VRuGe (Ima2)

The starting structure is that of TiRuSi (Ima2), with Ti replaced by V, and Si replaced by Ge.

VASP relaxed the atoms and the lattice in PBE, with PBE PAW potentials (V_pv, Ge_d, Ru_pv), a 520 eV cutoff, Gaussian smearing of 0.1 eV and 5×5×5 k-points along the computed cell's own vectors. The spins are collinear and spin–orbit coupling is left out, so no moment has an orbital part. An atom's moment is the part within a sphere round it, so the atoms' moments needn't add up to the cell's. In a test, such moments on V to Ni lay typically 0.2 to 0.4 μB from measured ordered moments. In a test, a search of spin orders like the one below ended with antiparallel spins for three in four known antiferromagnets, and with parallel ones for seven in eight ferromagnets.

Computing times, on virtual CPUs of a shared server
Method | k-points | Work | Runs | Total CPU time
PBE (VASP) | 5×5×5 | 1 cell of 18 atoms, relaxed | 4 | 11 h
A total includes any relaxation, mostly from another method's geometry, and further runs for band edges, spin states, other properties or references, whose cells and meshes can differ.

A machine-learned potential finds that the relaxed structure, once disturbed, distorts and gains about 14 meV per atom or more. The PBE formation energy is against the pure elements, each relaxed by the same method, and has no fitted corrections. In a test on known compounds, such values lay typically 0.05 eV per atom from measured enthalpies, and over 0.18 in one case of ten. It doesn't show whether the crystal is stable against other compounds.

The crystal is orthorhombic, Ima2 (No. 46), with a = 7.123 Å, b = 11.184 Å, c = 6.513 Å. These and the sites are of the conventional cell, and the computed one has 18 atoms.

Element | Site | Position | Spin moment in PBE (μB)
V | 4b | 1/4, 0.0031, 0.4091 | −0.09
V | 4b | 1/4, 0.2716, 0.2664 | 1.33
V | 4b | 1/4, 0.6886, 0.2983 | 0.15
Ge | 4b | 1/4, 0.0467, 0.0051 | 0.00
Ge | 8c | 0.5058, 0.1673, 0.4967 | −0.02
Ru | 4a | 0, 0, 0.7475 | 0.12
Ru | 8c | 0.5506, 0.1254, 0.1257 | 0.07

Net spin moment of the 18-atom cell: PBE gives 3.51 μB
Formation energy: PBE gives −0.262 eV/atom
Volume: PBE gives 14.41 Å³ per atom

In PBE the state given has parallel spins, and no gap or one of under 0.1 eV. Its spins started with sizes of 2.5 μB on V. The crystal was first relaxed from a start with parallel spins, and one other pattern of signs was then tried at that geometry. The first state is the one given. The other had antiparallel spins that cancel, and lay 9 meV per atom of V above it. So small a difference leaves the true order open. The relaxation kept the symmetry of the atoms and their starting spins. Any distortions of under 0.02 Å were then averaged out.